Relaxed structures: PdNi

In PdNi, every Pd atom was replaced by Fe, Cu, Ru or Pt. Each began in the structure of PdNi, and the atoms and the lattice relaxed within its symmetry.

CuNi (R-3m), held on the lattice of PdNi, spin-polarized, relaxed in PBEsol (VASP):
{"group": "R-3m", "cell": {"a": 2.652, "c": 12.512}, "sites": [["Cu", "3b", 0, 0, 0.5], ["Ni", "3a", 0, 0, 0]]}
